Relaxed structures: GaAsSSe3

In GaAsSSe3, every As atom was replaced by P, Sb or Bi. Each began in the structure of GaAsSSe3, and the atoms and the lattice relaxed within its symmetry.

GaAsSSe3 (P1), relaxed in LDA (VASP):
6
Lattice="5.3303 0.0092 0.0349 0.0072 5.4069 -0.0267 -2.5437 -2.7154 4.9689" pbc="T T T"
Se 1.612 3.99 1.029
S 4.044 1.43 1.293
As 2.773 0.088 2.486
Se -1.119 -1.319 3.69
Se 1.203 1.169 3.93
Ga 2.729 -2.702 4.996

GaAsSSe3 (P1), relaxed in PBE0 (our DFT code):
6
Lattice="5.8555 -0.0088 -0.0037 -0.011 5.9608 -0.0074 -2.819 -2.9695 4.7364" pbc="T T T"
Ga 5.846 -0.005 0.003
Se 1.627 4.569 1.107
S 4.36 1.299 1.179
As 3.028 0.017 2.344
Se -1.43 -1.372 3.58
Se 1.609 1.401 3.562

GaPSSe3 (P1), relaxed in PBEsol (our DFT code):
6
Lattice="5.634 0.0031 -0.0068 0.0012 5.7192 -0.0089 -2.7193 -2.8568 4.5857" pbc="T T T"
Ga 5.62 0.003 -0.005
Se 1.657 4.337 1.092
S 4.122 1.312 1.177
P 2.922 0.035 2.257
Se -1.331 -1.256 3.435
Se 1.491 1.262 3.428

GaPSSe3 (P1), relaxed in PBE0 (our DFT code):
6
Lattice="5.7936 -0.0028 -0.0033 -0.0049 5.896 -0.002 -2.7913 -2.9366 4.5884" pbc="T T T"
Ga 5.788 -0.003 -0.001
Se 1.675 4.559 1.132
S 4.239 1.254 1.181
P 3.004 0.027 2.264
Se -1.451 -1.292 3.429
Se 1.635 1.323 3.414

GaSbSSe3 (P1), relaxed in PBEsol (our DFT code):
6
Lattice="5.5506 -0.031 0.0382 -0.0336 5.6507 -0.0237 -2.6267 -2.8157 5.1747" pbc="T T T"
Ga 5.501 -0.02 0.041
Se 1.511 4.175 1.067
S 4.319 1.449 1.314
Sb 2.878 0.056 2.603
Se -1.164 -1.465 3.859
Se 1.275 1.32 4.104

GaSbSSe3 (P1), relaxed in HSE06 (our DFT code):
6
Lattice="6.0052 -0.0157 -0.0066 -0.0182 6.1094 -0.0067 -2.8903 -3.0375 4.939" pbc="T T T"
Ga 0 0.01 0.011
Se 1.536 4.653 1.139
S 4.571 1.346 1.176
Sb 3.099 0.005 2.45
Se 1.635 1.558 3.736
Se -1.433 -1.51 3.764

GaSbSSe3 (P1), relaxed in PBE0 (our DFT code):
6
Lattice="5.9924 -0.0154 -0.0073 -0.0179 6.0949 -0.0063 -2.8851 -3.03 4.9383" pbc="T T T"
Ga 0 0.01 0.011
Se 1.532 4.637 1.14
S 4.561 1.347 1.175
Sb 3.092 0.006 2.449
Se 1.627 1.556 3.734
Se -1.426 -1.506 3.763

GaBiSSe3 (P1), relaxed in LDA (VASP):
6
Lattice="4.9138 0.1758 0.7599 0.1586 6.7829 0.5941 -1.7613 -2.964 4.5823" pbc="T T T"
Ga 0.11 0.028 0.073
Se 1.869 5.258 1.624
S 3.886 1.68 2.048
Se -0.448 -1.594 3.104
Bi 2.323 0.125 3.367
Se 1.851 2.787 4.641

GaBiSSe3 (P1), relaxed in r2SCAN (VASP):
6
Lattice="4.9765 0.2202 0.7544 0.2236 7.064 0.5373 -1.8526 -3.1653 4.8663" pbc="T T T"
Ga 0.102 0.084 0.045
Se 1.976 5.583 1.56
S 3.965 1.652 2.196
Se -0.6 -1.736 3.312
Bi 2.35 0.105 3.405
Se 1.889 2.846 4.905

GaPSSe3 (P1), held on the lattice of GaAsSSe3, relaxed in PBEsol (our DFT code):
6
Lattice="5.5305 -0.0038 0.0227 -0.0059 5.6078 -0.0305 -2.6433 -2.8138 4.8816" pbc="T T T"
Ga 5.516 -0.003 0.028
Se 1.633 4.245 1.149
S 4.071 1.289 1.311
P 2.876 0.024 2.419
Se -1.293 -1.25 3.619
Se 1.462 1.221 3.659

GaPSSe3 (P1), held on the lattice of GaAsSSe3, relaxed in LDA (VASP):
6
Lattice="5.3346 0.0103 0.0333 0.0084 5.4011 -0.0252 -2.5479 -2.7117 4.9687" pbc="T T T"
Ga 5.314 0.013 0.036
Se 1.603 4.036 1.167
S 3.93 1.318 1.337
P 2.779 0.042 2.467
Se -1.183 -1.213 3.683
Se 1.353 1.174 3.762

GaPSSe3 (P1), held on the lattice of GaAsSSe3, relaxed in r2SCAN (VASP):
6
Lattice="5.7951 -0.0037 -0.0061 -0.0058 5.8873 -0.008 -2.7948 -2.9354 4.7518" pbc="T T T"
Ga 5.786 -0.002 -0.003
S 4.248 1.239 1.239
Se 1.669 4.564 1.169
P 3.007 0.028 2.338
Se -1.468 -1.303 3.54
Se 1.643 1.323 3.521

GaPSSe3 (P1), held on the lattice of GaAsSSe3, relaxed in HSE06 (our DFT code):
6
Lattice="5.8699 -0.009 -0.0028 -0.0112 5.976 -0.0085 -2.8249 -2.9779 4.7339" pbc="T T T"
Ga 5.864 -0.01 0.001
S 4.306 1.215 1.236
Se 1.684 4.665 1.168
P 3.044 0.02 2.335
Se -1.521 -1.315 3.528
Se 1.702 1.346 3.501

GaPSSe3 (P1), held on the lattice of GaAsSSe3, relaxed in PBE0 (our DFT code):
6
Lattice="5.8594 -0.0087 -0.0037 -0.0109 5.9644 -0.0076 -2.8209 -2.9715 4.7324" pbc="T T T"
Ga 5.854 -0.009 0
S 4.298 1.216 1.233
Se 1.681 4.653 1.169
P 3.038 0.021 2.333
Se -1.515 -1.311 3.529
Se 1.695 1.345 3.499
